Relaxed structures: SrAg5

In SrAg5, every Ag atom was replaced by Zn or Pd. Each began in the structure of SrAg5, and the atoms and the lattice relaxed within its symmetry.

SrAg5 (P6/mmm), relaxed in LDA (ABINIT):
{"group": "P6/mmm", "cell": {"a": 5.527, "c": 4.527}, "sites": [["Ag", "2c", "1/3", "2/3", 0], ["Ag", "3g", 0, 0.5, 0.5], ["Sr", "1a", 0, 0, 0]]}

SrAg5 (P6/mmm), relaxed in rev-vdW-DF2 (CP2K):
{"group": "P6/mmm", "cell": {"a": 5.697, "c": 4.669}, "sites": [["Ag", "2c", "1/3", "2/3", 0], ["Ag", "3g", 0, 0.5, 0.5], ["Sr", "1a", 0, 0, 0]]}

SrZn5 (P6/mmm), relaxed in rev-vdW-DF2 (CP2K):
{"group": "P6/mmm", "cell": {"a": 5.531, "c": 4.237}, "sites": [["Sr", "1a", 0, 0, 0], ["Zn", "2c", "1/3", "2/3", 0], ["Zn", "3g", 0, 0.5, 0.5]]}

SrPd5 (P6/mmm), relaxed in rev-vdW-DF2 (CP2K):
{"group": "P6/mmm", "cell": {"a": 5.435, "c": 4.41}, "sites": [["Pd", "2c", "1/3", "2/3", 0], ["Pd", "3g", 0, 0.5, 0.5], ["Sr", "1a", 0, 0, 0]]}

SrPd5 (P6/mmm), held on the lattice of SrAg5, relaxed in PBEsol (VASP):
{"group": "P6/mmm", "cell": {"a": 5.615, "c": 4.58}, "sites": [["Pd", "2c", "1/3", "2/3", 0], ["Pd", "3g", 0, 0.5, 0.5], ["Sr", "1a", 0, 0, 0]]}

SrPd5 (P6/mmm), held on the lattice of SrAg5, relaxed in LDA (ABINIT):
{"group": "P6/mmm", "cell": {"a": 5.526, "c": 4.527}, "sites": [["Pd", "2c", "1/3", "2/3", 0], ["Pd", "3g", 0, 0.5, 0.5], ["Sr", "1a", 0, 0, 0]]}

SrPd5 (P6/mmm), held on the lattice of SrAg5, relaxed in rev-vdW-DF2 (CP2K):
{"group": "P6/mmm", "cell": {"a": 5.697, "c": 4.669}, "sites": [["Pd", "2c", "1/3", "2/3", 0], ["Pd", "3g", 0, 0.5, 0.5], ["Sr", "1a", 0, 0, 0]]}
